Relaxed structures: Cd2SnSi2O8

In Cd2SnSi2O8, one O atom in 16 (site 2 of 4) was replaced by F or S. All runs used one cell of 26 atoms, in which the atoms and the lattice relaxed.

F substituting for O (site 2 of 4) in Cd2SnSi2O8 (C2/m), 1 in 16, relaxed in r2SCAN (VASP):
26
Lattice="0.0084 -6.0994 0.0116 6.7173 -1.5342 -0.0342 0.7302 -1.5415 8.482" pbc="T T T"
Sn 6.552 -1.57 0.019
Sn 6.651 -4.573 0.058
O 5.481 -6.1 0.993
O 5.356 -3.081 1.029
O 1.173 -6.126 1.503
O 1.254 -3.057 1.534
Si 4.764 -6.109 2.483
Si 4.697 -3.06 2.506
O 3.94 -4.614 2.589
O 3.941 -1.508 2.568
Cd 1.469 -4.609 3.028
Cd 1.411 -1.523 3.042
O 5.834 -6.105 3.688
O 5.723 -3.054 3.75
O 1.642 -6.12 4.752
O 1.705 -3.064 4.759
Cd 6.048 -7.607 5.421
Cd 6.028 -4.591 5.389
O 3.53 -7.602 5.867
O 3.52 -4.631 5.862
Si 2.861 -3.066 5.862
Si 2.646 -6.12 6.023
O 6.29 -6.074 6.927
O 6.135 -3.062 6.918
F 2.367 -3.063 7.41
O 1.89 -6.131 7.469

F substituting for O (site 2 of 4) in Cd2SnSi2O8 (C2/m), 1 in 16, relaxed in PBEsol (VASP):
26
Lattice="0.0093 -6.1269 0.0131 6.7075 -1.5421 -0.0353 0.7272 -1.5507 8.4578" pbc="T T T"
Sn 6.538 -1.563 0.018
Sn 6.646 -4.609 0.062
O 5.46 -6.127 0.987
O 5.363 -3.099 1.012
O 1.188 -6.16 1.494
O 1.28 -3.068 1.525
Si 4.753 -6.139 2.491
Si 4.695 -3.075 2.502
O 3.933 -4.633 2.588
O 3.934 -1.521 2.562
Cd 1.458 -4.632 3.009
Cd 1.397 -1.531 3.029
O 5.835 -6.136 3.7
O 5.732 -3.066 3.751
O 1.635 -6.148 4.722
O 1.7 -3.081 4.714
Cd 6.05 -7.644 5.418
Cd 6.032 -4.611 5.373
Si 2.853 -3.082 5.836
O 3.528 -7.639 5.859
O 3.515 -4.653 5.858
Si 2.642 -6.15 6.003
O 6.282 -6.094 6.904
O 6.108 -3.085 6.896
F 2.308 -3.075 7.386
O 1.885 -6.166 7.46

S substituting for O (site 2 of 4) in Cd2SnSi2O8 (C2/m), 1 in 16, relaxed in r2SCAN (VASP):
26
Lattice="0.0012 -6.2091 0.002 6.6 -1.5536 -0.0085 0.7483 -1.5551 8.452" pbc="T T T"
Sn 6.539 -7.746 0.017
Sn 6.578 -4.684 0.035
O 5.366 -6.205 0.908
O 5.395 -3.114 0.943
O 0.993 -6.152 1.672
O 1.029 -3.162 1.692
Si 4.683 -6.211 2.407
O 3.9 -4.663 2.443
Si 4.669 -3.106 2.408
O 3.896 -1.55 2.435
Cd 1.389 -1.543 3.042
Cd 1.463 -4.67 3.122
O 5.624 -6.212 3.709
O 5.579 -3.103 3.738
O 1.576 -6.237 4.738
O 1.657 -3.085 4.746
Cd 5.9 -7.746 5.417
Cd 5.901 -4.67 5.377
O 3.46 -4.719 5.739
O 3.482 -7.706 5.754
Si 2.798 -3.104 5.867
Si 2.632 -6.219 5.958
O 6.213 -6.18 6.897
O 6.15 -3.129 6.888
O 1.936 -6.22 7.445
S 2.588 -3.098 7.934

S substituting for O (site 2 of 4) in Cd2SnSi2O8 (C2/m), 1 in 16, relaxed in PBEsol (VASP):
26
Lattice="0.0031 -6.2175 0.0035 6.5914 -1.5578 -0.0191 0.7336 -1.5596 8.4406" pbc="T T T"
Sn 6.582 -4.692 0.021
Sn 6.525 -1.545 -0.001
O 5.365 -6.212 0.902
O 5.389 -3.126 0.936
O 1.028 -6.163 1.653
O 1.089 -3.169 1.668
Si 4.672 -6.221 2.407
O 3.885 -4.674 2.442
Si 4.654 -3.114 2.407
O 3.883 -1.554 2.428
Cd 1.358 -1.548 3.028
Cd 1.427 -4.677 3.116
O 5.623 -6.222 3.717
O 5.575 -3.109 3.745
O 1.556 -6.251 4.711
O 1.635 -3.089 4.723
Cd 5.892 -7.759 5.412
Cd 5.893 -4.677 5.373
O 3.478 -7.717 5.737
O 3.451 -4.728 5.724
Si 2.786 -3.11 5.85
Si 2.621 -6.23 5.938
O 6.173 -6.191 6.885
O 6.082 -3.133 6.882
O 1.922 -6.234 7.432
S 2.579 -3.096 7.926
